Relaxed structures: CaCoC

In CaCoC, a fraction x of the C atoms was replaced by B. Every composition used one cell of 12 atoms with 4 of these sites, and the atoms and the lattice relaxed.

CaCoC (P4/nmm), relaxed in PBEsol (VASP):
{"group": "P4/nmm", "origin": 2, "cell": {"a": 3.319, "c": 8.185}, "sites": [["C", "2c", 0.25, 0.25, 0.1228], ["Ca", "2c", 0.25, 0.25, 0.7056], ["Co", "2a", 0.25, 0.75, 0]]}

Ca4Co4BC3 (I4mm), relaxed in PBEsol (VASP):
{"group": "I4mm", "cell": {"a": 4.767, "c": 16.251}, "sites": [["B", "2a", 0, 0, 0.188], ["C", "2a", 0, 0, 0.6921], ["C", "4b", 0, 0.5, 0.3093], ["Ca", "2a", 0, 0, 0.3951], ["Ca", "2a", 0, 0, 0.898], ["Ca", "4b", 0, 0.5, 0.1015], ["Co", "8c", 0.2475, 0.2475, 0.7513]]}

Ca2Co2BC (Imma), relaxed in PBEsol (VASP):
{"group": "Imma", "cell": {"a": 4.845, "b": 4.847, "c": 16.145}, "sites": [["B", "4e", 0, 0.25, 0.6907], ["C", "4e", 0, 0.25, 0.1937], ["Ca", "4e", 0, 0.25, 0.3994], ["Ca", "4e", 0, 0.25, 0.8952], ["Co", "8g", 0.25, 0.0067, 0.25]]}

Ca4Co4B3C (I4mm), relaxed in PBEsol (VASP):
{"group": "I4mm", "cell": {"a": 4.929, "c": 16.019}, "sites": [["B", "2a", 0, 0, 0.306], ["B", "4b", 0, 0.5, 0.1935], ["C", "2a", 0, 0, 0.8034], ["Ca", "2a", 0, 0, 0.1048], ["Ca", "2a", 0, 0, 0.6003], ["Ca", "4b", 0, 0.5, 0.3964], ["Co", "8c", 0.246, 0.246, 0.7514]]}

CaCoB (P4/nmm), relaxed in r2SCAN (VASP):
{"group": "P4/nmm", "origin": 2, "cell": {"a": 3.568, "c": 8.082}, "sites": [["B", "2c", 0.25, 0.25, 0.103], ["Ca", "2c", 0.25, 0.25, 0.71], ["Co", "2a", 0.25, 0.75, 0]]}

CaCoB (P4/nmm), relaxed in PBEsol (VASP):
{"group": "P4/nmm", "origin": 2, "cell": {"a": 3.548, "c": 7.945}, "sites": [["B", "2c", 0.25, 0.25, 0.1069], ["Ca", "2c", 0.25, 0.25, 0.7085], ["Co", "2a", 0.25, 0.75, 0]]}
